Relaxed structures from a DFT study of Ga on Al's site in Al2O3 (R-3c)

They can include metastable forms and reference structures, such as a clean host or a free molecule. Learned potentials proposed many of the starting structures, and made any amorphous part.

A periodic cell (Al31GaO48), relaxed in r2SCAN:
80
Lattice="-4.7595 -8.2436 0 -9.5189 0 0 -4.7595 -2.7479 -8.6638" pbc="T T T"
Al -14.276 -8.245 -8.421
Al -9.52 -8.228 -8.435
Al -11.88 -4.128 -8.435
Al -7.149 -4.134 -8.434
O -13.366 -9.614 -7.58
O -8.563 -9.566 -7.598
O -11.164 -8.359 -7.579
O -15.917 -8.348 -7.58
O -13.545 -6.771 -7.58
O -8.785 -6.753 -7.585
O -10.971 -5.502 -7.585
O -6.213 -5.493 -7.58
O -13.516 -4.289 -7.597
O -8.793 -4.233 -7.584
O -11.171 -2.637 -7.58
O -6.47 -2.636 -7.597
Ga -4.757 -2.75 -6.795
Al -11.895 -6.872 -6.74
Al -7.136 -6.869 -6.739
Al -9.518 -2.75 -6.738
Al -16.645 -9.61 -6.254
Al -11.91 -9.614 -6.254
Al -14.273 -5.511 -6.253
Al -9.516 -5.497 -6.259
O -15.001 -9.73 -5.412
O -10.272 -9.716 -5.387
O -12.629 -8.131 -5.412
O -7.867 -8.132 -5.414
O -15.199 -6.875 -5.412
O -10.438 -6.87 -5.416
O -12.622 -5.611 -5.413
O -7.867 -5.609 -5.416
O -10.246 -4.014 -5.416
O -5.487 -4.044 -5.387
O -8.06 -2.751 -5.413
O -12.791 -2.734 -5.387
Al -14.276 -8.245 -4.57
Al -9.517 -8.239 -4.57
Al -11.892 -4.126 -4.57
Al -7.141 -4.127 -4.568
Al -11.897 -6.871 -4.091
Al -7.138 -6.872 -4.092
Al -9.516 -2.749 -4.092
Al -4.757 -2.749 -4.099
O -8.789 -6.98 -3.251
O -11.165 -5.384 -3.252
O -8.596 -4.125 -3.251
O -10.978 -8.24 -3.241
O -6.215 -8.245 -3.249
O -13.547 -6.981 -3.248
O -6.411 -5.392 -3.241
O -3.832 -4.12 -3.247
O -11.16 -2.859 -3.241
O -6.406 -2.864 -3.247
O -8.788 -1.263 -3.249
O -4.033 -1.261 -3.248
Al -9.517 -5.497 -2.407
Al -4.754 -5.496 -2.412
Al -7.138 -1.379 -2.412
Al -2.38 -1.373 -2.411
Al -14.276 -8.245 -1.926
Al -9.52 -8.245 -1.929
Al -11.895 -4.12 -1.929
Al -7.135 -4.126 -1.929
O -12.628 -8.358 -1.077
O -7.872 -8.357 -1.093
O -10.246 -6.76 -1.084
O -5.485 -6.763 -1.077
O -12.815 -5.492 -1.093
O -8.059 -5.498 -1.084
O -10.245 -4.236 -1.084
O -5.484 -4.235 -1.083
O -7.863 -2.644 -1.093
O -3.108 -2.638 -1.084
O -10.437 -1.373 -1.077
O -5.679 -1.377 -1.084
Al -11.893 -6.863 -0.246
Al -7.145 -6.872 -0.246
Al -9.512 -2.757 -0.246
Al -4.757 -2.749 -0.24

A periodic cell (Al31GaO48, charge +2), relaxed in r2SCAN:
80
Lattice="-4.7595 -8.2436 0 -9.5189 0 0 -4.7595 -2.7479 -8.6638" pbc="T T T"
Al -7.161 -4.127 -8.464
Al -14.269 -8.233 -8.427
Al -9.528 -8.205 -8.447
Al -11.752 -4.07 -8.437
O -11.076 -2.556 -7.656
O -13.375 -9.579 -7.573
O -8.559 -9.541 -7.598
O -11.167 -8.355 -7.566
O -15.909 -8.282 -7.616
O -8.763 -6.74 -7.601
O -13.548 -6.644 -7.579
O -10.958 -5.486 -7.576
O -6.112 -5.4 -7.565
O -8.78 -4.238 -7.6
O -6.547 -2.619 -7.624
O -13.123 -3.898 -6.993
Ga -4.95 -2.555 -6.816
Al -11.888 -6.855 -6.732
Al -7.126 -6.831 -6.741
Al -9.491 -2.759 -6.749
Al -16.568 -9.539 -6.384
Al -9.508 -5.513 -6.268
Al -11.984 -9.575 -6.244
Al -14.287 -5.517 -6.133
O -12.664 -3.055 -5.768
O -15.025 -9.742 -5.422
O -10.285 -9.734 -5.367
O -7.86 -8.179 -5.433
O -12.661 -8.133 -5.403
O -15.216 -6.886 -5.398
O -10.437 -6.887 -5.422
O -12.624 -5.671 -5.36
O -7.86 -5.628 -5.426
O -10.22 -4.041 -5.421
O -5.513 -3.999 -5.356
O -8.071 -2.746 -5.412
Al -9.505 -8.243 -4.585
Al -7.197 -4.145 -4.555
Al -14.3 -8.263 -4.548
Al -11.821 -4.249 -4.535
Al -11.913 -6.924 -4.079
Al -7.141 -6.89 -4.083
Al -9.528 -2.755 -4.105
Al -4.906 -2.791 -3.993
O -8.791 -7.011 -3.265
O -3.851 -4.121 -3.288
O -11.205 -2.876 -3.306
O -4.03 -1.328 -3.323
O -10.983 -8.268 -3.234
O -6.227 -8.263 -3.241
O -13.563 -7.003 -3.226
O -11.179 -5.422 -3.244
O -6.434 -5.391 -3.239
O -8.627 -4.129 -3.234
O -6.496 -2.868 -3.19
O -8.816 -1.277 -3.233
Al -9.525 -5.527 -2.423
Al -4.782 -5.512 -2.416
Al -7.181 -1.361 -2.391
Al -2.405 -1.387 -2.447
Al -14.294 -8.24 -1.915
Al -9.529 -8.245 -1.939
Al -11.931 -4.136 -1.948
Al -7.161 -4.113 -1.896
O -7.88 -8.369 -1.124
O -10.241 -6.753 -1.113
O -5.503 -6.762 -1.066
O -12.84 -5.488 -1.114
O -8.08 -5.474 -1.069
O -10.286 -4.269 -1.119
O -5.495 -4.224 -1.087
O -3.088 -2.642 -1.097
O -5.666 -1.387 -1.103
O -12.642 -8.364 -1.03
O -7.901 -2.591 -0.99
O -10.409 -1.373 -1.037
Al -7.171 -6.86 -0.268
Al -11.886 -6.836 -0.308
Al -9.59 -2.852 -0.344
Al -4.739 -2.755 -0.246

A periodic cell (Al31GaO48, charge -2), relaxed in r2SCAN:
80
Lattice="-4.7595 -8.2436 0 -9.5189 0 0 -4.7595 -2.7479 -8.6638" pbc="T T T"
Al -14.269 -8.244 -8.42
Al -9.513 -8.2 -8.419
Al -11.851 -4.141 -8.418
Al -7.167 -4.148 -8.42
O -13.443 -9.57 -7.561
O -8.378 -9.261 -7.592
O -11.16 -8.363 -7.571
O -15.83 -8.295 -7.562
O -13.533 -6.867 -7.561
O -8.762 -6.709 -7.585
O -10.937 -5.539 -7.584
O -6.201 -5.494 -7.571
O -13.339 -4.595 -7.592
O -8.832 -4.24 -7.585
O -11.167 -2.632 -7.571
O -6.814 -2.635 -7.593
Ga -4.751 -2.747 -7.231
Al -11.906 -6.883 -6.734
Al -7.113 -6.879 -6.735
Al -9.51 -2.73 -6.734
Al -9.51 -5.496 -6.259
Al -16.679 -9.621 -6.233
Al -11.874 -9.643 -6.235
Al -14.256 -5.471 -6.233
O -15.006 -9.726 -5.385
O -12.62 -8.144 -5.385
O -7.843 -8.106 -5.375
O -15.183 -6.868 -5.385
O -10.424 -6.868 -5.406
O -12.603 -5.638 -5.373
O -7.864 -5.604 -5.407
O -10.242 -4.019 -5.406
O -8.083 -2.75 -5.375
O -10.324 -9.661 -5.296
O -5.497 -4.122 -5.294
O -12.706 -2.708 -5.291
Al -14.269 -8.245 -4.557
Al -9.512 -8.244 -4.563
Al -11.888 -4.122 -4.561
Al -7.129 -4.126 -4.561
Al -4.75 -2.749 -4.242
Al -11.891 -6.875 -4.083
Al -7.127 -6.871 -4.084
Al -9.51 -2.747 -4.083
O -8.791 -6.972 -3.25
O -11.147 -5.382 -3.251
O -8.592 -4.137 -3.251
O -10.989 -8.219 -3.196
O -6.205 -8.244 -3.226
O -13.542 -6.986 -3.226
O -6.416 -5.416 -3.197
O -3.818 -4.111 -3.246
O -11.125 -2.858 -3.197
O -6.395 -2.876 -3.246
O -8.785 -1.259 -3.226
O -4.038 -1.259 -3.246
Al -9.51 -5.497 -2.401
Al -4.733 -5.483 -2.412
Al -7.127 -1.399 -2.412
Al -2.392 -1.368 -2.412
Al -14.27 -8.245 -1.874
Al -9.531 -8.249 -1.94
Al -11.882 -4.103 -1.941
Al -7.117 -4.139 -1.941
O -7.892 -8.357 -1.141
O -10.243 -6.754 -1.088
O -12.795 -5.468 -1.141
O -8.056 -5.505 -1.09
O -10.231 -4.236 -1.089
O -5.473 -4.233 -1.077
O -7.845 -2.667 -1.142
O -3.107 -2.634 -1.077
O -10.434 -1.385 -1.05
O -5.674 -1.383 -1.076
O -12.61 -8.353 -1.049
O -5.488 -6.754 -1.05
Al -7.189 -6.889 -0.221
Al -11.877 -6.811 -0.221
Al -9.467 -2.791 -0.221
Al -4.752 -2.749 -0.229

A periodic cell (Al31GaO48, charge -1, atomic moments summing to 0.9 μB), relaxed in r2SCAN:
80
Lattice="-4.7595 -8.2436 0 -9.5189 0 0 -4.7595 -2.7479 -8.6638" pbc="T T T"
Al -14.269 -8.245 -8.415
Al -9.517 -8.211 -8.429
Al -11.858 -4.134 -8.429
Al -7.156 -4.146 -8.43
O -13.398 -9.594 -7.568
O -8.464 -9.414 -7.6
O -11.16 -8.36 -7.573
O -15.873 -8.324 -7.568
O -13.537 -6.817 -7.567
O -8.769 -6.735 -7.583
O -10.953 -5.519 -7.584
O -6.206 -5.494 -7.573
O -13.427 -4.445 -7.6
O -8.808 -4.237 -7.583
O -11.165 -2.636 -7.573
O -6.64 -2.632 -7.601
Ga -4.75 -2.748 -6.955
Al -11.895 -6.877 -6.734
Al -7.122 -6.873 -6.734
Al -9.513 -2.741 -6.734
Al -9.51 -5.497 -6.255
Al -16.654 -9.614 -6.239
Al -11.892 -9.625 -6.24
Al -14.263 -5.496 -6.24
O -14.997 -9.727 -5.398
O -12.623 -8.134 -5.397
O -7.852 -8.119 -5.394
O -15.189 -6.874 -5.397
O -10.429 -6.867 -5.408
O -12.609 -5.622 -5.394
O -7.864 -5.608 -5.408
O -10.238 -4.016 -5.408
O -8.069 -2.751 -5.394
O -10.305 -9.685 -5.33
O -5.485 -4.093 -5.327
O -12.738 -2.713 -5.326
Al -14.27 -8.245 -4.562
Al -9.513 -8.242 -4.564
Al -11.885 -4.123 -4.563
Al -7.132 -4.128 -4.564
Al -4.751 -2.749 -4.17
Al -11.892 -6.871 -4.084
Al -7.13 -6.873 -4.084
Al -9.509 -2.748 -4.084
O -8.59 -4.132 -3.25
O -10.983 -8.225 -3.211
O -6.206 -8.246 -3.235
O -13.543 -6.985 -3.235
O -8.788 -6.977 -3.25
O -11.152 -5.383 -3.25
O -6.412 -5.409 -3.211
O -3.821 -4.112 -3.244
O -11.134 -2.859 -3.21
O -6.396 -2.873 -3.244
O -8.783 -1.261 -3.235
O -4.035 -1.262 -3.244
Al -9.51 -5.497 -2.403
Al -4.738 -5.487 -2.412
Al -7.129 -1.391 -2.412
Al -2.385 -1.37 -2.412
Al -14.27 -8.245 -1.898
Al -9.523 -8.247 -1.933
Al -11.885 -4.111 -1.932
Al -7.122 -4.133 -1.933
O -12.621 -8.355 -1.055
O -7.88 -8.357 -1.117
O -10.239 -6.756 -1.084
O -5.479 -6.762 -1.055
O -12.802 -5.479 -1.117
O -8.055 -5.5 -1.084
O -10.236 -4.236 -1.084
O -5.476 -4.232 -1.079
O -7.849 -2.655 -1.117
O -3.104 -2.637 -1.079
O -10.431 -1.375 -1.056
O -5.672 -1.38 -1.079
Al -7.163 -6.879 -0.237
Al -11.88 -6.838 -0.236
Al -9.487 -2.774 -0.236
Al -4.751 -2.749 -0.235

A periodic cell (Al75GaO114), relaxed in r2SCAN:
190
Lattice="7.1392 9.6176 4.3319 11.8987 -1.3739 -4.3319 -4.7595 10.9915 -4.3319" pbc="T T T"
O 7.901 8.072 -7.599
O 5.42 9.731 -7.599
O 8.097 11.05 -7.599
Ga 7.139 9.618 -6.796
Al 7.14 6.855 -6.252
Al 4.746 10.998 -6.252
Al 9.532 11 -6.252
O 8.79 4.232 -5.415
O 6.215 5.488 -5.415
O 10.978 5.496 -5.417
O 4.028 6.756 -5.415
O 8.793 6.756 -5.415
O 6.409 8.322 -5.384
O 1.651 8.354 -5.417
O 11.173 8.354 -5.415
O 3.835 9.616 -5.415
O 8.626 9.633 -5.384
O 1.65 10.881 -5.415
O 6.382 10.898 -5.384
O 11.178 10.882 -5.414
O 4.025 12.483 -5.414
O 8.79 12.48 -5.415
O 6.217 13.742 -5.415
O 10.978 13.74 -5.415
O 8.789 15.003 -5.417
Al 7.14 4.12 -4.572
Al 11.9 4.128 -4.575
Al 0.005 8.24 -4.575
Al 4.754 8.24 -4.566
Al 9.524 8.241 -4.566
Al 2.378 12.366 -4.572
Al 7.139 12.372 -4.566
Al 11.901 12.367 -4.572
Al 9.513 16.485 -4.575
Al 11.894 1.394 -4.103
Al 4.759 5.494 -4.091
Al 9.518 5.495 -4.093
Al -2.36 9.611 -4.103
Al 2.38 9.619 -4.093
Al 7.139 9.618 -4.096
Al 11.9 9.618 -4.091
Al 4.759 13.74 -4.09
Al 9.52 13.739 -4.093
Al 11.884 17.847 -4.103
O 12.628 2.868 -3.253
O 10.44 4.122 -3.251
O 7.867 5.385 -3.25
O 12.628 5.388 -3.251
O 0.732 6.979 -3.251
O -1.451 8.239 -3.253
O 0.73 9.507 -3.251
O 3.11 11.103 -3.25
O 10.441 12.364 -3.25
O 10.248 15.224 -3.251
O 8.058 16.486 -3.251
O 10.24 17.746 -3.253
O 8.048 0.009 -3.247
O 10.25 1.261 -3.248
O 7.868 2.86 -3.25
O 5.682 4.121 -3.249
O 3.109 5.385 -3.25
O 5.483 6.976 -3.241
O 10.248 6.979 -3.249
O 3.3 8.244 -3.249
O 8.064 8.244 -3.244
O 12.821 8.243 -3.25
O 5.487 9.504 -3.244
O 10.255 9.504 -3.241
O -1.653 11.102 -3.248
O 7.867 11.105 -3.244
O 12.628 11.103 -3.249
O 0.923 12.365 -3.25
O 5.68 12.373 -3.241
O -1.637 13.635 -3.248
O 3.108 13.628 -3.249
O 7.87 13.629 -3.249
O 12.627 13.627 -3.25
O 5.489 15.225 -3.25
O 15.006 15.209 -3.248
O 12.821 16.489 -3.248
Al 4.759 2.749 -2.407
Al 9.519 2.749 -2.407
Al 14.279 2.75 -2.409
Al -2.378 6.868 -2.409
Al 2.381 6.87 -2.407
Al 7.138 6.871 -2.407
Al 11.898 6.87 -2.407
Al 0.001 10.991 -2.407
Al 4.761 10.992 -2.407
Al 9.518 10.99 -2.407
Al 14.277 10.99 -2.407
Al 2.381 15.113 -2.407
Al 7.139 15.112 -2.407
Al 11.898 15.112 -2.407
Al 9.517 19.234 -2.409
Al 4.76 0.001 -1.927
Al 2.381 4.126 -1.929
Al 7.14 4.123 -1.926
Al 11.898 4.123 -1.928
Al 0.002 8.244 -1.928
Al 4.76 8.245 -1.924
Al 9.518 8.243 -1.923
Al 14.275 8.243 -1.929
Al 2.381 12.364 -1.926
Al 7.14 12.365 -1.923
Al 11.897 12.365 -1.926
Al 16.657 12.366 -1.927
Al 0.001 16.486 -1.928
Al 4.762 16.484 -1.929
Al 9.518 16.486 -1.928
O 4.034 1.487 -1.084
O 6.218 2.75 -1.083
O 1.461 2.754 -1.092
O -0.729 4.014 -1.085
O 4.032 4.012 -1.084
O 8.79 4.012 -1.084
O 1.651 5.609 -1.085
O 6.411 5.607 -1.082
O 11.169 5.607 -1.085
O 15.926 5.605 -1.085
O 3.837 6.871 -1.082
O 8.597 6.869 -1.082
O 13.354 6.869 -1.085
O 1.651 8.133 -1.085
O 6.41 8.132 -1.08
O 11.169 8.132 -1.082
O 15.922 8.131 -1.092
O 4.03 9.729 -1.082
O 8.79 9.729 -1.08
O 13.547 9.729 -1.085
O 1.459 10.991 -1.084
O 6.218 10.991 -1.08
O 10.977 10.992 -1.082
O 15.734 10.993 -1.084
O 4.031 12.254 -1.082
O 8.791 12.254 -1.082
O 13.548 12.253 -1.083
O 1.652 13.85 -1.083
O 11.169 13.85 -1.084
O 6.411 13.851 -1.082
O 3.839 15.111 -1.085
O 8.598 15.113 -1.085
O 1.651 16.373 -1.084
O 6.412 16.374 -1.085
O 4.035 17.967 -1.092
O 6.221 19.234 -1.085
Al 2.388 1.383 -0.246
Al 4.76 5.497 -0.242
Al 9.519 5.496 -0.242
Al 2.38 9.617 -0.242
Al 7.139 9.617 -0.24
Al 11.897 9.617 -0.242
Al 16.646 9.62 -0.247
Al 4.761 13.738 -0.242
Al 9.519 13.74 -0.242
Al 2.384 17.85 -0.246
Al 4.765 2.751 0.24
Al 2.38 6.871 0.239
Al 7.139 6.869 0.24
Al 11.898 6.869 0.239
Al 4.759 10.992 0.24
Al 9.52 10.992 0.24
Al 14.273 10.995 0.24
Al 2.38 15.107 0.24
Al 7.14 15.113 0.239
O 5.491 4.236 1.082
O 3.302 5.498 1.082
O 8.061 5.495 1.082
O 5.489 6.76 1.084
O 10.249 6.758 1.08
O 3.108 8.354 1.08
O 7.868 8.354 1.084
O 12.626 8.355 1.082
O 5.681 9.619 1.084
O 10.439 9.617 1.084
O 3.108 10.88 1.081
O 7.869 10.88 1.084
O 12.624 10.881 1.082
O 5.49 12.476 1.084
O 10.249 12.477 1.082
O 3.303 13.736 1.082
O 8.061 13.741 1.08
O 5.49 15 1.082
Al 4.757 8.245 1.921
Al 9.519 8.241 1.921
Al 7.142 12.367 1.922
Al 7.139 9.618 2.405
O 6.218 8.244 3.254
O 8.79 9.507 3.254
O 6.41 11.102 3.254

A periodic cell (Al75GaO114, charge -2), relaxed in r2SCAN:
190
Lattice="7.1392 9.6176 4.3319 11.8987 -1.3739 -4.3319 -4.7595 10.9915 -4.3319" pbc="T T T"
O 8.071 7.751 -7.599
O 5.058 9.742 -7.599
O 8.289 11.357 -7.599
Ga 7.139 9.617 -7.239
Al 7.145 6.901 -6.234
Al 4.784 10.969 -6.234
Al 9.488 10.98 -6.234
O 8.798 4.213 -5.403
O 6.211 5.485 -5.414
O 10.984 5.489 -5.421
O 8.807 6.726 -5.386
O 4.017 6.752 -5.41
O 11.181 8.345 -5.41
O 1.642 8.35 -5.421
O 3.802 9.617 -5.387
O 1.63 10.882 -5.403
O 11.182 10.879 -5.413
O 4.025 12.487 -5.413
O 8.808 12.507 -5.386
O 6.219 13.753 -5.41
O 10.989 13.755 -5.403
O 8.791 15.011 -5.421
O 6.391 8.249 -5.296
O 8.698 9.652 -5.296
O 6.329 10.949 -5.296
Al 7.142 4.131 -4.579
Al 11.903 4.14 -4.575
Al 0.014 8.23 -4.575
Al 4.759 8.24 -4.558
Al 9.522 8.244 -4.558
Al 2.387 12.357 -4.579
Al 7.137 12.366 -4.558
Al 11.889 12.362 -4.579
Al 9.501 16.481 -4.575
Al 7.139 9.617 -4.236
Al 11.894 1.421 -4.093
Al 4.762 5.498 -4.094
Al 9.518 5.496 -4.095
Al -2.336 9.597 -4.093
Al 2.381 9.617 -4.095
Al 11.895 9.617 -4.094
Al 4.761 13.735 -4.094
Al 9.518 13.738 -4.095
Al 11.86 17.832 -4.093
O 7.86 2.88 -3.253
O 12.629 2.924 -3.262
O 5.68 4.122 -3.252
O 3.108 5.385 -3.255
O 12.628 5.408 -3.257
O 0.75 6.968 -3.257
O -1.402 8.209 -3.261
O 12.82 8.241 -3.255
O 12.628 11.1 -3.252
O 0.944 12.361 -3.253
O 3.11 13.628 -3.252
O 12.613 13.61 -3.253
O 5.49 15.224 -3.255
O 8.04 16.475 -3.256
O 10.19 17.718 -3.262
O 7.935 0.091 -3.233
O 10.239 1.267 -3.249
O 10.435 4.127 -3.247
O 7.864 5.391 -3.246
O 5.462 6.952 -3.202
O 10.253 6.974 -3.243
O 3.294 8.241 -3.243
O 8.073 8.247 -3.232
O 0.737 9.507 -3.247
O 5.486 9.493 -3.232
O 10.285 9.497 -3.202
O -1.642 11.107 -3.249
O 3.117 11.101 -3.246
O 7.859 11.11 -3.232
O 5.67 12.401 -3.202
O 10.436 12.357 -3.245
O 7.87 13.635 -3.243
O -1.508 13.691 -3.233
O 14.991 15.068 -3.233
O 10.246 15.216 -3.247
O 12.82 16.477 -3.249
Al 9.515 2.741 -2.406
Al 14.29 2.728 -2.421
Al 4.752 2.758 -2.408
Al -2.402 6.868 -2.421
Al 2.387 6.873 -2.407
Al 7.137 6.888 -2.415
Al 11.892 6.873 -2.408
Al -0.004 10.998 -2.406
Al 4.777 10.982 -2.415
Al 9.503 10.979 -2.415
Al 14.273 10.979 -2.408
Al 2.393 15.114 -2.408
Al 7.139 15.105 -2.408
Al 11.906 15.112 -2.406
Al 9.53 19.254 -2.421
Al 4.755 0.003 -1.927
Al 2.39 4.138 -1.945
Al 7.142 4.134 -1.933
Al 11.902 4.125 -1.933
Al 0.002 8.238 -1.933
Al 4.768 8.248 -1.928
Al 9.51 8.248 -1.928
Al 14.259 8.243 -1.945
Al 2.389 12.356 -1.933
Al 7.139 12.354 -1.928
Al 11.886 12.361 -1.933
Al 16.657 12.359 -1.927
Al 0.006 16.489 -1.927
Al 4.769 16.469 -1.945
Al 9.514 16.487 -1.933
O 4.043 1.499 -1.09
O 1.475 2.781 -1.147
O 6.228 2.752 -1.087
O -0.727 4.023 -1.085
O 4.047 4.03 -1.104
O 8.789 4.014 -1.087
O 1.658 5.616 -1.09
O 6.416 5.611 -1.079
O 11.169 5.606 -1.091
O 15.916 5.601 -1.085
O 3.837 6.875 -1.078
O 8.599 6.871 -1.078
O 13.345 6.87 -1.09
O 1.651 8.133 -1.091
O 6.412 8.132 -1.067
O 11.165 8.127 -1.078
O 15.892 8.129 -1.147
O 4.031 9.725 -1.077
O 8.789 9.729 -1.067
O 13.524 9.733 -1.104
O 1.462 10.989 -1.087
O 6.217 10.989 -1.067
O 10.97 10.994 -1.079
O 15.717 10.994 -1.09
O 4.031 12.246 -1.079
O 8.787 12.254 -1.077
O 13.539 12.26 -1.087
O 1.65 13.838 -1.087
O 6.416 13.848 -1.078
O 11.166 13.847 -1.087
O 3.846 15.088 -1.104
O 8.598 15.112 -1.091
O 1.657 16.357 -1.09
O 6.415 16.364 -1.09
O 4.051 17.94 -1.147
O 6.228 19.226 -1.085
Al 2.41 1.44 -0.227
Al 4.764 5.505 -0.242
Al 9.521 5.496 -0.249
Al 2.38 9.614 -0.249
Al 7.139 9.617 -0.222
Al 11.887 9.616 -0.242
Al 16.585 9.61 -0.227
Al 4.766 13.729 -0.242
Al 9.516 13.74 -0.249
Al 2.422 17.801 -0.227
Al 4.812 2.765 0.238
Al 2.381 6.869 0.237
Al 7.142 6.871 0.242
Al 11.898 6.87 0.237
Al 4.76 10.987 0.242
Al 9.516 10.992 0.242
Al 14.236 11.027 0.238
Al 2.369 15.058 0.238
Al 7.139 15.111 0.237
O 5.52 4.255 1.073
O 3.309 5.501 1.081
O 8.067 5.488 1.068
O 5.489 6.767 1.088
O 10.256 6.754 1.066
O 3.102 8.349 1.066
O 7.865 8.355 1.093
O 12.618 8.357 1.081
O 5.684 9.619 1.093
O 10.432 9.613 1.088
O 3.1 10.878 1.068
O 7.869 10.876 1.093
O 12.592 10.895 1.073
O 5.496 12.471 1.088
O 10.251 12.484 1.068
O 3.306 13.7 1.073
O 8.06 13.747 1.067
O 5.49 14.991 1.081
Al 9.514 8.229 1.928
Al 4.75 8.254 1.928
Al 7.153 12.367 1.928
Al 7.139 9.617 2.458
O 6.214 8.224 3.268
O 8.808 9.512 3.269
O 6.395 11.114 3.269

A periodic cell (Al75GaO114, charge -1, atomic moments summing to 0.8 μB), relaxed in r2SCAN:
190
Lattice="7.1392 9.6176 4.3319 11.8987 -1.3739 -4.3319 -4.7595 10.9915 -4.3319" pbc="T T T"
O 7.984 7.908 -7.604
O 5.236 9.741 -7.604
O 8.197 11.204 -7.604
Ga 7.139 9.618 -6.981
Al 7.144 6.871 -6.24
Al 4.758 10.986 -6.24
Al 9.515 10.995 -6.24
O 8.795 4.221 -5.405
O 6.213 5.485 -5.412
O 10.981 5.492 -5.415
O 8.802 6.741 -5.399
O 4.022 6.753 -5.408
O 1.645 8.352 -5.415
O 11.178 8.35 -5.408
O 3.817 9.615 -5.399
O 1.638 10.881 -5.405
O 11.181 10.882 -5.412
O 4.023 12.486 -5.412
O 8.798 12.496 -5.399
O 6.217 13.749 -5.408
O 10.984 13.75 -5.405
O 8.79 15.008 -5.415
O 6.4 8.276 -5.329
O 8.67 9.648 -5.329
O 6.346 10.928 -5.329
Al 7.14 4.124 -4.571
Al 11.902 4.133 -4.571
Al 0.008 8.235 -4.571
Al 4.757 8.239 -4.561
Al 9.524 8.244 -4.561
Al 2.381 12.363 -4.571
Al 7.136 12.369 -4.561
Al 11.896 12.365 -4.571
Al 9.507 16.484 -4.571
Al 7.139 9.617 -4.167
Al 11.895 1.412 -4.098
Al 4.76 5.494 -4.09
Al 9.517 5.497 -4.089
Al -2.345 9.601 -4.098
Al 2.381 9.619 -4.089
Al 11.899 9.619 -4.09
Al 4.757 13.739 -4.09
Al 9.519 13.737 -4.09
Al 11.867 17.839 -4.098
O 12.631 2.894 -3.253
O 3.108 5.384 -3.251
O 12.628 5.397 -3.25
O 0.74 6.974 -3.25
O -1.43 8.223 -3.253
O 12.821 8.243 -3.25
O 5.488 15.225 -3.251
O 8.049 16.481 -3.25
O 10.216 17.735 -3.253
O 7.996 0.046 -3.236
O 10.244 1.267 -3.247
O 7.864 2.869 -3.247
O 5.68 4.12 -3.247
O 10.439 4.126 -3.247
O 7.865 5.388 -3.244
O 5.472 6.963 -3.218
O 10.251 6.977 -3.243
O 3.296 8.242 -3.243
O 8.068 8.247 -3.236
O 0.733 9.506 -3.247
O 5.488 9.498 -3.236
O 10.271 9.501 -3.218
O -1.645 11.104 -3.247
O 3.113 11.103 -3.244
O 7.861 11.107 -3.236
O 12.629 11.103 -3.247
O 0.932 12.364 -3.247
O 5.673 12.389 -3.218
O 10.439 12.361 -3.244
O 3.108 13.629 -3.247
O 7.869 13.633 -3.243
O 12.621 13.62 -3.247
O -1.579 13.661 -3.236
O 15 15.146 -3.236
O 10.245 15.221 -3.247
O 12.818 16.482 -3.247
Al 9.517 2.747 -2.402
Al 14.285 2.745 -2.408
Al 4.757 2.753 -2.402
Al -2.386 6.865 -2.408
Al 2.384 6.87 -2.404
Al 7.138 6.88 -2.408
Al 11.896 6.873 -2.404
Al -0.001 10.993 -2.402
Al 4.769 10.987 -2.409
Al 9.51 10.985 -2.409
Al 14.275 10.986 -2.402
Al 2.385 15.113 -2.402
Al 7.137 15.109 -2.404
Al 11.9 15.113 -2.402
Al 9.518 19.243 -2.408
Al 4.756 0.005 -1.925
Al 2.385 4.134 -1.934
Al 7.139 4.128 -1.924
Al 11.899 4.124 -1.926
Al 0.002 8.242 -1.926
Al 4.765 8.246 -1.924
Al 9.513 8.247 -1.924
Al 14.265 8.242 -1.934
Al 2.385 12.362 -1.924
Al 7.139 12.359 -1.924
Al 11.893 12.362 -1.924
Al 16.655 12.36 -1.925
Al 0.005 16.488 -1.925
Al 4.767 16.476 -1.934
Al 9.516 16.486 -1.926
O 4.036 1.493 -1.082
O 1.467 2.773 -1.117
O 6.222 2.75 -1.08
O -0.73 4.019 -1.083
O 4.037 4.021 -1.089
O 8.788 4.016 -1.083
O 1.653 5.614 -1.084
O 6.413 5.61 -1.076
O 11.169 5.608 -1.085
O 15.922 5.603 -1.083
O 3.837 6.874 -1.078
O 8.598 6.871 -1.078
O 13.349 6.868 -1.084
O 1.651 8.132 -1.085
O 6.411 8.132 -1.071
O 11.166 8.13 -1.078
O 15.903 8.127 -1.117
O 4.031 9.727 -1.078
O 8.79 9.73 -1.071
O 13.537 9.73 -1.089
O 1.463 10.99 -1.083
O 6.216 10.99 -1.071
O 10.972 10.992 -1.076
O 15.727 10.992 -1.082
O 4.032 12.25 -1.076
O 8.788 12.254 -1.078
O 13.544 12.257 -1.08
O 1.65 13.845 -1.08
O 6.414 13.849 -1.078
O 11.165 13.847 -1.083
O 3.843 15.102 -1.089
O 8.597 15.113 -1.085
O 1.655 16.368 -1.082
O 6.415 16.37 -1.084
O 4.048 17.952 -1.117
O 6.224 19.231 -1.083
Al 2.394 1.411 -0.237
Al 4.761 5.502 -0.239
Al 9.519 5.498 -0.243
Al 2.381 9.616 -0.243
Al 7.139 9.617 -0.232
Al 11.892 9.616 -0.239
Al 16.619 9.612 -0.237
Al 4.763 13.735 -0.239
Al 9.516 13.739 -0.243
Al 2.404 17.83 -0.237
Al 4.785 2.759 0.243
Al 2.382 6.87 0.241
Al 7.143 6.87 0.244
Al 11.897 6.871 0.241
Al 4.758 10.987 0.244
Al 9.516 10.995 0.244
Al 14.256 11.008 0.243
Al 2.376 15.085 0.243
Al 7.138 15.111 0.24
O 5.503 4.245 1.082
O 3.306 5.5 1.086
O 8.064 5.491 1.08
O 5.491 6.765 1.089
O 10.253 6.756 1.076
O 3.104 8.351 1.076
O 7.865 8.357 1.092
O 12.621 8.357 1.086
O 5.685 9.619 1.092
O 10.433 9.617 1.089
O 3.102 10.88 1.079
O 7.868 10.876 1.092
O 12.61 10.887 1.082
O 5.492 12.471 1.089
O 10.251 12.482 1.079
O 3.304 13.72 1.082
O 8.06 13.745 1.076
O 5.49 14.996 1.086
Al 9.516 8.235 1.926
Al 4.754 8.25 1.926
Al 7.148 12.367 1.926
Al 7.139 9.617 2.433
O 6.215 8.238 3.268
O 8.795 9.507 3.268
O 6.407 11.107 3.268
